Relaxed structures: Si5Ge3Sn2

One point defect at a time was put into Si5Ge3Sn2: Si vacancy (site 1 of 5); Sn vacancy (next to 4 Ge); Si-on-Sn antisite (next to 2 Ge and 2 Si). The perfect cell has 30 atoms. Its lattice was held, and the atoms relaxed.

Si5Ge3Sn2 (Cm), relaxed in PBEsol (GPAW):
{"group": "Cm", "cell": {"a": 13.401, "b": 4.039, "c": 9.892, "beta": 119.41}, "sites": [["Ge", "2a", 0.0119, 0, 0.7573], ["Ge", "2a", 0.1811, 0, 0.519], ["Ge", "2a", 0.2935, 0.5, 0.9502], ["Si", "2a", 0.1014, 0.5, 0.9041], ["Si", "2a", 0.1129, 0.5, 0.1498], ["Si", "2a", 0.2007, 0, 0.2895], ["Si", "2a", 0.3993, 0, 0.3726], ["Si", "2a", 0.4952, 0.5, 0.5027], ["Sn", "2a", 0.2956, 0.5, 0.6881], ["Sn", "2a", 0.4085, 0, 0.1168]]}

A neutral Si vacancy (site 1 of 5) in Si5Ge3Sn2 (Cm), 30-atom cell, relaxed in r2SCAN (VASP):
29
Lattice="-6.709 -6.0581 -0.0076 -6.709 6.0581 -0.0076 4.8695 0 -8.6224" pbc="T T T"
Sn -3.64 -3.817 -7.753
Sn -3.64 3.817 -7.753
Si -1.053 -4 -7.474
Si -1.053 4 -7.474
Si -1.206 0 -7.284
Si -7.262 0 -6.366
Si -0.527 -2.028 -6.172
Si -0.527 2.028 -6.172
Sn -4.602 0 -5.935
Si -4.942 -4.059 -5.509
Si -4.942 4.059 -5.509
Si -4.254 -2.107 -4.365
Si 2.455 0 -4.399
Si -4.254 2.107 -4.365
Ge -8.499 0 -4.277
Ge -1.873 -2.101 -4.158
Ge -1.873 2.101 -4.158
Sn -1.282 0 -2.751
Sn -7.873 -1.952 -2.659
Sn -7.873 1.952 -2.659
Ge -5.272 -1.991 -2.156
Ge -12.11 0 -2.245
Ge -5.272 1.991 -2.156
Si -4.815 -4.081 -0.947
Si -4.815 4.081 -0.947
Si -4.907 0 -0.793
Ge -9.22 -1.478 -0.405
Ge -2.528 0 -0.428
Ge -9.22 1.478 -0.405

A neutral Si vacancy (site 1 of 5) in Si5Ge3Sn2 (Cm), 30-atom cell, relaxed in PBEsol (GPAW):
29
Lattice="-6.7006 -6.0584 -0.006 -6.7006 6.0584 -0.006 4.8655 0 -8.6129" pbc="T T T"
Sn -3.635 -3.84 -7.756
Sn -3.635 3.84 -7.756
Si -1.048 -4.004 -7.467
Si -1.048 4.004 -7.467
Si -1.272 0 -7.307
Si -7.247 0 -6.347
Si -0.541 -2.021 -6.185
Si -0.541 2.021 -6.185
Sn -4.57 0 -6.031
Si -4.941 -4.069 -5.515
Si -4.941 4.069 -5.515
Si -4.266 -2.093 -4.394
Si 2.457 0 -4.388
Si -4.266 2.093 -4.394
Ge -1.877 -2.112 -4.157
Ge -8.479 0 -4.239
Ge -1.877 2.112 -4.157
Sn -1.277 0 -2.759
Sn -7.878 -1.962 -2.605
Sn -7.878 1.962 -2.605
Ge -5.262 -1.992 -2.165
Ge -12.08 0 -2.226
Ge -5.262 1.992 -2.165
Si -4.775 -4.075 -0.936
Si -4.775 4.075 -0.936
Si -4.916 0 -0.792
Ge -2.521 0 -0.439
Ge -9.169 -1.452 -0.307
Ge -9.169 1.452 -0.307

A neutral Sn vacancy (next to 4 Ge) in Si5Ge3Sn2 (Cm), 30-atom cell, relaxed in r2SCAN (VASP):
29
Lattice="-6.709 -6.0581 -0.0076 -6.709 6.0581 -0.0076 4.8695 0 -8.6224" pbc="T T T"
Sn -3.695 -4.166 -7.685
Sn -3.574 0 -7.653
Sn -3.695 4.166 -7.685
Si -0.927 0 -7.409
Si -1.121 -3.997 -7.273
Si -1.121 3.997 -7.273
Si -0.562 -1.961 -6.079
Si -7.344 0 -6.116
Si -0.562 1.961 -6.079
Si -5.06 0 -5.454
Si -4.983 -4.052 -5.414
Si -4.983 4.052 -5.414
Si -4.334 -1.981 -4.312
Si -4.334 1.981 -4.312
Si 2.279 0 -4.202
Ge -1.927 -1.505 -4.086
Ge -8.673 0 -4.063
Ge -1.927 1.505 -4.086
Sn -7.969 -2.243 -2.706
Sn -7.969 2.243 -2.706
Ge -5.38 -2.016 -2.115
Ge -5.38 2.016 -2.115
Ge -12.151 0 -1.972
Si -4.71 0 -0.916
Ge -2.213 0 -0.866
Si -4.918 -4.005 -0.774
Si -4.918 4.005 -0.774
Ge -9.251 -2.04 -0.431
Ge -9.251 2.04 -0.431

A neutral Sn vacancy (next to 4 Ge) in Si5Ge3Sn2 (Cm), 30-atom cell, relaxed in PBEsol (GPAW):
29
Lattice="-6.7006 -6.0584 -0.006 -6.7006 6.0584 -0.006 4.8655 0 -8.6129" pbc="T T T"
Sn -3.697 -4.206 -7.703
Sn -3.697 4.206 -7.703
Sn -3.545 0 -7.632
Si -0.894 0 -7.396
Si -1.13 -3.993 -7.254
Si -1.13 3.993 -7.254
Si -0.564 -1.961 -6.05
Si -7.338 0 -6.105
Si -0.564 1.961 -6.05
Si -4.967 -4.06 -5.415
Si -5.042 0 -5.439
Si -4.967 4.06 -5.415
Si -4.308 -1.99 -4.308
Si -4.308 1.99 -4.308
Si 2.248 0 -4.174
Ge -1.902 -1.473 -4.025
Ge -8.678 0 -4.047
Ge -1.902 1.473 -4.025
Sn -7.962 -2.236 -2.703
Sn -7.962 2.236 -2.703
Ge -5.371 -2.019 -2.11
Ge -5.371 2.019 -2.11
Ge -12.277 0 -1.968
Ge -2.124 0 -1.012
Si -4.665 0 -0.925
Si -4.931 -4.019 -0.77
Si -4.931 4.019 -0.77
Ge -9.242 -2.041 -0.425
Ge -9.242 2.041 -0.425

A neutral Si-on-Sn antisite (next to 2 Ge and 2 Si) in Si5Ge3Sn2 (Cm), 30-atom cell, relaxed in r2SCAN (VASP):
30
Lattice="-6.709 -6.0581 -0.0076 -6.709 6.0581 -0.0076 4.8695 0 -8.6224" pbc="T T T"
Sn -3.64 -4.019 -7.634
Si -3.651 0 -7.637
Sn -3.64 4.019 -7.634
Si -1.235 0 -7.352
Si -1.053 -4.039 -7.348
Si -1.053 4.039 -7.348
Si -7.226 0 -6.161
Si -0.599 -2.01 -6.128
Si -0.599 2.01 -6.128
Si -4.909 0 -5.57
Si -5.021 -4.058 -5.437
Si -5.021 4.058 -5.437
Si -4.35 -2.018 -4.339
Si 2.382 0 -4.29
Si -4.35 2.018 -4.339
Ge -8.599 0 -4.159
Ge -1.949 -2.048 -4.128
Ge -1.949 2.048 -4.128
Sn -1.254 0 -2.689
Sn -7.924 -2.004 -2.644
Sn -7.924 2.004 -2.644
Ge -5.334 -2.019 -2.116
Ge -12.081 0 -2.114
Ge -5.334 2.019 -2.116
Si -4.838 -4.055 -0.83
Si -4.925 0 -0.817
Si -4.838 4.055 -0.83
Ge -2.571 0 -0.421
Ge -9.198 -1.887 -0.341
Ge -9.198 1.887 -0.341

A neutral Si-on-Sn antisite (next to 2 Ge and 2 Si) in Si5Ge3Sn2 (Cm), 30-atom cell, relaxed in PBEsol (GPAW):
30
Lattice="-6.7006 -6.0584 -0.006 -6.7006 6.0584 -0.006 4.8655 0 -8.6129" pbc="T T T"
Sn -3.631 -4.019 -7.619
Si -3.64 0 -7.619
Sn -3.631 4.019 -7.619
Si -1.051 -4.037 -7.338
Si -1.232 0 -7.339
Si -1.051 4.037 -7.338
Si -7.211 0 -6.159
Si -0.595 -2.009 -6.125
Si -0.595 2.009 -6.125
Si -4.901 0 -5.561
Si -5.015 -4.059 -5.428
Si -5.015 4.059 -5.428
Si -4.349 -2.018 -4.337
Si 2.381 0 -4.287
Si -4.349 2.018 -4.337
Ge -8.582 0 -4.152
Ge -1.944 -2.05 -4.121
Ge -1.944 2.05 -4.121
Sn -1.253 0 -2.688
Sn -7.913 -2.004 -2.638
Sn -7.913 2.004 -2.638
Ge -5.33 -2.019 -2.112
Ge -12.07 0 -2.11
Ge -5.33 2.019 -2.112
Si -4.836 -4.053 -0.828
Si -4.923 0 -0.811
Si -4.836 4.053 -0.828
Ge -2.561 0 -0.417
Ge -9.182 -1.891 -0.337
Ge -9.182 1.891 -0.337
